Relaxed structures: Mo6PtAl

In Mo6PtAl, every Mo atom was replaced by Nb, Ta or W. Each began in the structure of Mo6PtAl, and the atoms and the lattice relaxed within its symmetry.

Ta6PtAl (P-4m2), held on the lattice of Mo6PtAl, relaxed in PBEsol (VASP):
{"group": "P-4m2", "cell": {"a": 4.938, "c": 9.907}, "sites": [["Al", "2g", 0, 0.5, 0.8758], ["Pt", "2g", 0, 0.5, 0.377], ["Ta", "1b", 0.5, 0.5, 0], ["Ta", "1c", 0.5, 0.5, 0.5], ["Ta", "2f", 0.5, 0.5, 0.2535], ["Ta", "4j", 0, 0.2494, 0.6276], ["Ta", "4j", 0, 0.2495, 0.1238]]}
